Relaxed structures: TeO2

In TeO2, every Te atom was replaced by Ti, Se or W. Each began in the structure of TeO2, and the atoms and the lattice relaxed within its symmetry.

TeO2 (C2/c), relaxed in r2SCAN+D3(BJ) (VASP):
{"group": "C2/c", "cell": {"a": 7.216, "b": 4.942, "c": 5.25, "beta": 101.03}, "sites": [["O", "8f", 0.1559, 0.0792, 0.116], ["Te", "4e", 0, 0.1779, 0.75]]}

TiO2 (I41/amd), relaxed in r2SCAN+D3(BJ) (VASP):
{"group": "I4_1/amd", "origin": 2, "cell": {"a": 3.782, "c": 9.533}, "sites": [["O", "8e", 0, 0.25, 0.0831], ["Ti", "4a", 0, 0.25, 0.875]]}

TiO2 (I41/amd), relaxed in rev-vdW-DF2 (VASP):
{"group": "I4_1/amd", "origin": 2, "cell": {"a": 3.797, "c": 9.585}, "sites": [["O", "8e", 0, 0.25, 0.0831], ["Ti", "4a", 0, 0.25, 0.875]]}

SeO2 (C2/c), relaxed in r2SCAN+D3(BJ) (VASP):
{"group": "C2/c", "cell": {"a": 7.091, "b": 5.082, "c": 4.975, "beta": 99.63}, "sites": [["O", "8f", 0.153, 0.0764, 0.1159], ["Se", "4e", 0, 0.1379, 0.75]]}

SeO2 (C2/c), relaxed in rev-vdW-DF2 (VASP) (doubtful: it relaxed to a cell whose proportions differ from the given one's by over 8%):
{"group": "C2/c", "cell": {"a": 6.844, "b": 5.376, "c": 5.048, "beta": 100.13}, "sites": [["O", "8f", 0.1614, 0.0737, 0.1185], ["Se", "4e", 0, 0.1322, 0.75]]}

WO2 (C2/c), relaxed in r2SCAN+D3(BJ) (VASP):
{"group": "C2/c", "cell": {"a": 5.622, "b": 5.685, "c": 4.712, "beta": 117.7}, "sites": [["O", "8f", 0.2492, 0.3597, 0.2593], ["W", "4e", 0, 0.1035, 0.25]]}

WO2 (C2/c), relaxed in rev-vdW-DF2 (VASP):
{"group": "C2/c", "cell": {"a": 5.644, "b": 5.697, "c": 4.753, "beta": 118.29}, "sites": [["O", "8f", 0.2485, 0.361, 0.2569], ["W", "4e", 0, 0.1057, 0.25]]}
